Crystal record: CsSnTe3 (P-1)

CsSnTe3 was modelled from CsSnS3 (P-1) by replacing S by Te.

Method
The geometry is from PBEsol (our DFT code, 420 eV cutoff) under symmetry constraints. Single-point runs followed with the hybrid HSE06 (our DFT code). Values from the machine-learned potential PET-OMat-S follow a separate relaxation.

Computing times, on virtual CPUs of a shared AMD EPYC server
Method | k-points | One run
PBEsol (our DFT code) | 4×4×4 | 2 min on 1 CPU
r2SCAN (our DFT code) | 4×4×4 | 53 s on 2 CPUs
TASK (VASP) | 4×4×4 | not given
HSE06 (our DFT code) | 3×2×2 | 57 s on 2 CPUs
DD-RSH-CAM (our DFT code) | 3×2×2 | 78 s on 2 CPUs
PET-OMat-S | n/a | under 1 s on 1 CPU
One run is the wall time to compute the 10-atom cell from scratch, at fixed geometry with those k-points, plus any analysis of its bands, orbitals and charges, which differs between methods. One run of DD-RSH-CAM (our DFT code) leaves out the run for its permittivity.

Spin-orbit coupling is left out of the properties listed below, though the crystal holds Te.

Structure
The crystal is triclinic (P-1). Its primitive cell in JSON:
{"lattice_angstrom": [[7.588, 0.4288, 0.0649], [-2.1148, 7.5533, -0.105], [-3.6444, -2.7643, 7.0093]], "species": ["Te", "Te", "Te", "Te", "Te", "Te", "Sn", "Sn", "Cs", "Cs"], "fractional": [[0.2125, 0.6225, 0.6529], [0.7875, 0.3775, 0.3471], [0.2688, 0.7105, 0.2292], [0.7312, 0.2895, 0.7708], [0.3334, 0.1733, 0.9098], [0.6666, 0.8267, 0.0902], [0.162, 0.4433, 0.8894], [0.838, 0.5567, 0.1106], [0.2118, 0.2023, 0.3203], [0.7882, 0.7977, 0.6797]]}

Properties
Method | Band gap (eV) | Formation energy (eV/atom) | Volume per atom (Å³) | Bulk modulus (GPa)
PBEsol | 0.67 | −0.464 | 40.82 | 12
HSE06 | 1.25 | n/a | n/a | n/a
PET-OMat-S | n/a | −0.512 | 46.12 | 8

In PBEsol the gap is nearly direct; the valence edge is mainly Te p; the conduction edge is mainly Te p and Sn s.

Stability
At 0 K, PBEsol finds no imaginary vibration at the zone centre, though PET-OMat-S finds a vibration that is very soft or unstable.